Relaxed structures: TeO2

In TeO2, one Te atom in 8 was replaced by Ga, In or Ta. All runs used one cell of 24 atoms, in which the atoms and the lattice relaxed.

TeO2 (P41212), relaxed in r2SCAN+D3(BJ):
{"group": "P4_12_12", "cell": {"a": 4.801, "c": 7.643}, "sites": [["O", "8b", 0.1377, 0.2597, 0.1854], ["Te", "4a", 0.0256, 0.0256, 0]]}

Ga substituting for Te in TeO2 (P41212), 1 in 8, spin-polarized, relaxed in r2SCAN:
{"group": "C2", "cell": {"a": 16.083, "b": 7.01, "c": 6.806, "beta": 110.32}, "sites": [["Ga", "2a", 0, 0.1109, 0], ["O", "4c", 0.0286, 0.0135, 0.7758], ["O", "4c", 0.029, 0.5383, 0.2308], ["O", "4c", 0.0956, 0.7005, 0.6324], ["O", "4c", 0.107, 0.2225, 0.1466], ["O", "4c", 0.1535, 0.297, 0.7263], ["O", "4c", 0.1576, 0.8025, 0.2295], ["O", "4c", 0.2192, 0.9341, 0.9119], ["O", "4c", 0.2218, 0.4536, 0.4234], ["Te", "2b", 0, 0.5393, 0.5], ["Te", "4c", 0.1223, 0.0003, 0.6716], ["Te", "4c", 0.1323, 0.4947, 0.1592], ["Te", "4c", 0.2495, 0.4679, 0.7466]]}

Ga substituting for Te in TeO2 (P41212), 1 in 8, spin-polarized, relaxed in PBEsol:
{"group": "C2", "cell": {"a": 15.768, "b": 6.941, "c": 6.793, "beta": 112.07}, "sites": [["Ga", "2a", 0, 0.0975, 0], ["O", "4c", 0.0232, 0.0158, 0.7591], ["O", "4c", 0.0254, 0.5264, 0.2216], ["O", "4c", 0.0989, 0.694, 0.634], ["O", "4c", 0.1125, 0.2148, 0.1405], ["O", "4c", 0.1483, 0.8106, 0.215], ["O", "4c", 0.1527, 0.2989, 0.707], ["O", "4c", 0.2216, 0.9392, 0.9198], ["O", "4c", 0.2288, 0.4642, 0.418], ["Te", "2b", 0, 0.5219, 0.5], ["Te", "4c", 0.1215, 0.9988, 0.6612], ["Te", "4c", 0.1306, 0.4993, 0.1455], ["Te", "4c", 0.2466, 0.9782, 0.2534]]}

Ga substituting for Te in TeO2 (P41212), 1 in 8, spin-polarized, relaxed in r2SCAN+D3(BJ):
{"group": "C2", "cell": {"a": 15.984, "b": 6.909, "c": 6.734, "beta": 110.55}, "sites": [["Ga", "2a", 0, 0.1053, 0], ["O", "4c", 0.0271, 0.0142, 0.7681], ["O", "4c", 0.0276, 0.5377, 0.2259], ["O", "4c", 0.0961, 0.6959, 0.6318], ["O", "4c", 0.1079, 0.2205, 0.1449], ["O", "4c", 0.1544, 0.8081, 0.2278], ["O", "4c", 0.1549, 0.2972, 0.725], ["O", "4c", 0.2186, 0.9308, 0.9122], ["O", "4c", 0.2228, 0.4573, 0.4216], ["Te", "2b", 0, 0.53, 0.5], ["Te", "4c", 0.122, 0.9985, 0.6649], ["Te", "4c", 0.1317, 0.4983, 0.1541], ["Te", "4c", 0.2491, 0.9739, 0.2512]]}

In substituting for Te in TeO2 (P41212), 1 in 8, relaxed in r2SCAN:
{"group": "C2", "cell": {"a": 15.981, "b": 7.067, "c": 6.99, "beta": 115.74}, "sites": [["In", "2a", 0, 0.9817, 0], ["O", "4c", 0.0245, 0.4743, 0.8257], ["O", "4c", 0.0253, 0.9581, 0.3276], ["O", "4c", 0.0972, 0.3069, 0.5561], ["O", "4c", 0.1139, 0.7844, 0.0797], ["O", "4c", 0.1291, 0.1589, 0.0799], ["O", "4c", 0.1659, 0.7171, 0.6355], ["O", "4c", 0.2184, 0.0612, 0.5136], ["O", "4c", 0.2275, 0.515, 0.0215], ["Te", "2b", 0, 0.4799, 0.5], ["Te", "4c", 0.1229, 0.0023, 0.5964], ["Te", "4c", 0.1254, 0.516, 0.096], ["Te", "4c", 0.2401, 0.025, 0.2417]]}

In substituting for Te in TeO2 (P41212), 1 in 8, relaxed in PBEsol:
{"group": "C2", "cell": {"a": 15.745, "b": 7.019, "c": 6.98, "beta": 115.98}, "sites": [["In", "2a", 0, 0.9831, 0], ["O", "4c", 0.0206, 0.9585, 0.3267], ["O", "4c", 0.0224, 0.4839, 0.8277], ["O", "4c", 0.0996, 0.3112, 0.5607], ["O", "4c", 0.1187, 0.7891, 0.0929], ["O", "4c", 0.1285, 0.1642, 0.0811], ["O", "4c", 0.16, 0.7128, 0.6345], ["O", "4c", 0.2204, 0.0532, 0.515], ["O", "4c", 0.2305, 0.5108, 0.0299], ["Te", "2b", 0, 0.4896, 0.5], ["Te", "4c", 0.1221, 0, 0.6018], ["Te", "4c", 0.1258, 0.512, 0.1058], ["Te", "4c", 0.2408, 0.0179, 0.2407]]}

In substituting for Te in TeO2 (P41212), 1 in 8, relaxed in r2SCAN+D3(BJ):
{"group": "C2", "cell": {"a": 15.923, "b": 6.99, "c": 6.915, "beta": 115.58}, "sites": [["In", "2a", 0, 0.9839, 0], ["O", "4c", 0.0245, 0.4731, 0.828], ["O", "4c", 0.025, 0.9581, 0.3289], ["O", "4c", 0.0971, 0.3094, 0.5556], ["O", "4c", 0.1145, 0.7853, 0.0805], ["O", "4c", 0.1298, 0.1603, 0.0781], ["O", "4c", 0.1651, 0.7156, 0.6344], ["O", "4c", 0.2179, 0.0632, 0.5146], ["O", "4c", 0.2276, 0.5126, 0.0234], ["Te", "2b", 0, 0.4851, 0.5], ["Te", "4c", 0.1227, 0.0029, 0.6007], ["Te", "4c", 0.1256, 0.5133, 0.1012], ["Te", "4c", 0.2403, 0.0216, 0.2419]]}

Ta substituting for Te in TeO2 (P41212), 1 in 8, relaxed in r2SCAN (doubtful):
{"group": "C2", "cell": {"a": 15.653, "b": 7.498, "c": 6.93, "beta": 114.54}, "sites": [["O", "4c", 0.0259, 0.5416, 0.2255], ["O", "4c", 0.0308, 0.0316, 0.7498], ["O", "4c", 0.0944, 0.2387, 0.1177], ["O", "4c", 0.0952, 0.7137, 0.6235], ["O", "4c", 0.1128, 0.8891, 0.1585], ["O", "4c", 0.1945, 0.2516, 0.7247], ["O", "4c", 0.2198, 0.9184, 0.916], ["O", "4c", 0.2267, 0.4506, 0.4245], ["Ta", "2a", 0, 0.0459, 0], ["Te", "2b", 0, 0.5294, 0.5], ["Te", "4c", 0.1254, 0.9771, 0.6466], ["Te", "4c", 0.1267, 0.4852, 0.1524], ["Te", "4c", 0.2419, 0.9647, 0.2305]]}

Ta substituting for Te in TeO2 (P41212), 1 in 8, relaxed in PBEsol:
{"group": "C2", "cell": {"a": 15.594, "b": 7.099, "c": 6.849, "beta": 114.82}, "sites": [["O", "4c", 0.0189, 0.5336, 0.2113], ["O", "4c", 0.0273, 0.0181, 0.7409], ["O", "4c", 0.0969, 0.2287, 0.1159], ["O", "4c", 0.1017, 0.6834, 0.6289], ["O", "4c", 0.1169, 0.8663, 0.1632], ["O", "4c", 0.168, 0.2839, 0.7024], ["O", "4c", 0.2233, 0.9264, 0.9183], ["O", "4c", 0.227, 0.4715, 0.4214], ["Ta", "2a", 0, 0.0286, 0], ["Te", "2b", 0, 0.5061, 0.5], ["Te", "4c", 0.1231, 0.4964, 0.1324], ["Te", "4c", 0.127, 0.9874, 0.64], ["Te", "4c", 0.2442, 0.987, 0.2411]]}

Ta substituting for Te in TeO2 (P41212), 1 in 8, relaxed in r2SCAN+D3(BJ):
{"group": "C2", "cell": {"a": 15.66, "b": 7.209, "c": 6.831, "beta": 114.27}, "sites": [["O", "4c", 0.0228, 0.5409, 0.2183], ["O", "4c", 0.0299, 0.0239, 0.7447], ["O", "4c", 0.0944, 0.2339, 0.1175], ["O", "4c", 0.0974, 0.6974, 0.6248], ["O", "4c", 0.1163, 0.8759, 0.163], ["O", "4c", 0.1799, 0.2711, 0.7172], ["O", "4c", 0.2196, 0.9194, 0.9142], ["O", "4c", 0.225, 0.4621, 0.4214], ["Ta", "2a", 0, 0.0356, 0], ["Te", "2b", 0, 0.5154, 0.5], ["Te", "4c", 0.1247, 0.492, 0.1427], ["Te", "4c", 0.1261, 0.9808, 0.6406], ["Te", "4c", 0.242, 0.9772, 0.2315]]}
